Relaxed structures: InGa3AlAs5

One point defect at a time was put into InGa3AlAs5: Ga-on-As antisite (next to 1 Al, 2 Ga and 1 In); Cu interstitial. The perfect cell has 30 atoms. Its lattice was held, and the atoms relaxed.

InGa3AlAs5 (P1), relaxed in PBE (GPAW):
30
Lattice="-1.5901 -4.1305 5.6185 -1.5901 8.2611 5.6185 -9.1411 2.0653 -5.618" pbc="T T T"
Ga -8.014 0.001 -2.261
Ga -8.014 4.132 -2.261
Ga -3.912 -0.001 -1.103
As -8.462 2.066 -0.914
As -8.462 6.196 -0.914
As -4.247 2.064 0.274
In -6.762 -2.063 1.127
In -6.762 2.067 1.127
In -6.762 6.198 1.127
Ga -2.728 2.066 2.253
As -7.2 0.001 2.687
As -7.2 4.131 2.687
As -7.2 8.262 2.687
Ga -9.604 4.132 3.358
As -3.159 -0.001 3.627
As -3.159 4.129 3.627
Ga -5.502 -0.001 4.516
Ga -5.502 4.13 4.516
As -10.052 6.196 4.705
Al -1.635 0 5.599
Al -1.635 4.13 5.599
Al -1.635 8.261 5.599
As -5.837 2.064 5.893
As -5.837 6.194 5.893
As -1.973 -2.066 6.972
As -1.973 2.064 6.972
As -1.973 6.195 6.972
Ga -4.318 2.066 7.871
Ga -4.318 6.196 7.871
As -4.749 4.129 9.246

A neutral Ga-on-As antisite (next to 1 Al, 2 Ga and 1 In) in InGa3AlAs5 (P1), 30-atom cell, spin-polarized, relaxed in PBE (GPAW):
30
Lattice="-1.5901 -4.1305 5.6185 -1.5901 8.2611 5.6185 -9.1411 2.0653 -5.618" pbc="T T T"
Ga -8.024 -0.019 -2.227
Ga -8.005 4.129 -2.206
Ga -3.914 -0.001 -1.103
Ga -8.496 2.047 -0.963
As -8.454 6.218 -0.913
As -4.245 2.071 0.272
In -6.769 -2.062 1.144
In -6.788 2.095 1.053
In -6.752 6.198 1.117
As -11.105 -0.009 1.375
As -11.104 8.24 1.352
Ga -2.72 2.064 2.253
As -7.204 0.042 2.667
As -7.189 4.134 2.686
As -7.203 8.251 2.695
Ga -9.589 4.132 3.356
As -3.152 -0.004 3.615
As -3.16 4.13 3.615
Ga -5.5 -0.002 4.499
Ga -5.496 4.134 4.522
As -10.042 6.172 4.711
Al -1.686 0 5.633
Al -1.63 4.124 5.585
Al -1.626 8.248 5.609
As -5.824 2.062 5.884
As -5.843 6.2 5.9
As -1.977 2.078 6.984
Ga -4.326 2.077 7.88
Ga -4.302 6.184 7.864
As -4.746 4.136 9.257

A neutral Cu interstitial in InGa3AlAs5 (P1), 30-atom cell, relaxed in PBE (GPAW):
31
Lattice="-1.5901 -4.1305 5.6185 -1.5901 8.2611 5.6185 -9.1411 2.0653 -5.618" pbc="T T T"
Ga -8.021 4.088 -2.37
As -8.454 2.053 -0.997
As -8.479 6.19 -1.028
As -4.211 2.063 0.2
In -6.725 2.056 0.998
In -6.742 6.258 1.049
As -11.086 8.271 1.26
Ga -2.685 2.053 2.163
As -7.173 -0.03 2.596
As -7.171 4.148 2.59
As -7.179 8.298 2.624
Ga -9.611 4.153 3.241
Ga -9.592 8.264 3.264
As -3.12 -0.001 3.529
As -3.112 4.117 3.534
Cu -7.581 2.051 3.957
Ga -5.444 -0.028 4.425
Ga -5.44 4.151 4.424
Ga -5.46 8.271 4.432
As -10.042 6.203 4.604
Al -1.618 -0.009 5.497
Al -1.648 4.136 5.532
As -5.77 2.067 5.805
As -5.797 6.206 5.802
In -8.313 6.157 6.595
As -1.949 -2.065 6.861
As -1.955 2.057 6.854
Ga -4.262 2.067 7.832
Ga -4.283 6.199 7.783
As -4.721 4.144 9.157
Al -3.208 4.133 11.121
